Relaxed structures: Hf2GaN

In Hf2GaN, every Ga atom was replaced by Al or Fe. Each began in the structure of Hf2GaN, and the atoms and the lattice relaxed within its symmetry.

Hf2GaN (R-3m), relaxed in r2SCAN (VASP):
{"group": "R-3m", "cell": {"a": 3.196, "c": 20.724}, "sites": [["Ga", "3a", 0, 0, 0], ["Hf", "6c", 0, 0, 0.2275], ["N", "3b", 0, 0, 0.5]]}

Hf2GaN (R-3m), relaxed in PBEsol (VASP):
{"group": "R-3m", "cell": {"a": 3.175, "c": 20.711}, "sites": [["Ga", "3a", 0, 0, 0], ["Hf", "6c", 0, 0, 0.2272], ["N", "3b", 0, 0, 0.5]]}

Hf2AlN (R-3m), relaxed in r2SCAN (VASP):
{"group": "R-3m", "cell": {"a": 3.168, "c": 21.538}, "sites": [["Al", "3a", 0, 0, 0], ["Hf", "6c", 0, 0, 0.2259], ["N", "3b", 0, 0, 0.5]]}

Hf2FeN (R-3m), spin-polarized, relaxed in PBEsol (VASP):
{"group": "R-3m", "cell": {"a": 3.117, "c": 19.627}, "sites": [["Fe", "3a", 0, 0, 0], ["Hf", "6c", 0, 0, 0.2354], ["N", "3b", 0, 0, 0.5]]}

Hf2AlN (R-3m), held on the lattice of Hf2GaN, relaxed in r2SCAN (VASP):
{"group": "R-3m", "cell": {"a": 3.196, "c": 20.722}, "sites": [["Al", "3a", 0, 0, 0], ["Hf", "6c", 0, 0, 0.2266], ["N", "3b", 0, 0, 0.5]]}

Hf2AlN (R-3m), held on the lattice of Hf2GaN, relaxed in PBEsol (VASP):
{"group": "R-3m", "cell": {"a": 3.175, "c": 20.711}, "sites": [["Al", "3a", 0, 0, 0], ["Hf", "6c", 0, 0, 0.2263], ["N", "3b", 0, 0, 0.5]]}
